Trigonal Cu6SnWSe7S from first principles

Cu6SnWSe7S was derived from Cu6SnWSe8 (F-43m) by replacing 12.5% of the Se by S in an ordered pattern.

Method
r2SCAN: meta-GGA DFT (our DFT code), gave the structure
HSE06: hybrid DFT (VASP), relaxed for itself
PBEsol: plane-wave DFT (our DFT code), relaxed for itself

Computing times, on virtual CPUs of a shared AMD EPYC server
Method | k-points | One run
r2SCAN (our DFT code) | 4×4×4 | 2 min on 1 CPU
PBEsol (our DFT code) | 4×4×4 | 62 s on 1 CPU
r2SCAN+SOC (our DFT code) | 4×4×4 | 3.9 min on 12 CPUs
HSE06 (VASP) | 2×2×2 | not given
One run is the wall time to compute the 16-atom cell from scratch, at fixed geometry with those k-points, plus any analysis of its bands, orbitals and charges, which differs between methods. Semilocal runs correct the energies, forces and stresses of HSE06 (VASP) for a coarse k-mesh, and a single run's time leaves them out.

Spin-orbit coupling is left out of the properties listed below, though the crystal holds W. The formation energy's elemental references include the S8 molecule. The HSE06 k-mesh is coarse, which can put its gap about 0.05 eV off.

Structure
data_Cu6SnWSe7S
_symmetry_space_group_name_H-M 'R3m'
_symmetry_Int_Tables_number 160
_cell_length_a 7.93
_cell_length_b 7.93
_cell_length_c 19.37
_cell_angle_alpha 90
_cell_angle_beta 90
_cell_angle_gamma 120
loop_
_atom_site_label
_atom_site_fract_x
_atom_site_fract_y
_atom_site_fract_z
Cu1 0.1723 0.3447 0.0799
Cu2 0.5019 0.0039 0.2521
S1 0 0 0.3787
Se1 0.176 0.352 0.206
Se2 0 0 0.8778
Se3 0.3291 0.1645 0.0424
Sn1 0 0 0.2508
W1 0 0 0.0016

Stability
At 0 K, r2SCAN finds no imaginary vibration at the zone centre. Its r2SCAN energy of mixing from Cu6SnWSe8 and Cu6SnWS8 in the F-43m structure is +6 meV/atom.

Properties
Property | Method and value
Band gap (eV) | r2SCAN gives 0.41, HSE06 gives 1.28, PBEsol gives 0.09
Formation energy (eV/atom) | r2SCAN gives −0.385, HSE06 gives −0.427, PBEsol gives −0.291
Volume per atom (Å³) | r2SCAN gives 21.98, HSE06 gives 22.50, PBEsol gives 21.40
Bulk modulus (GPa) | PBEsol gives 57

In r2SCAN the gap is direct; the valence edge is mainly Se p and Cu d.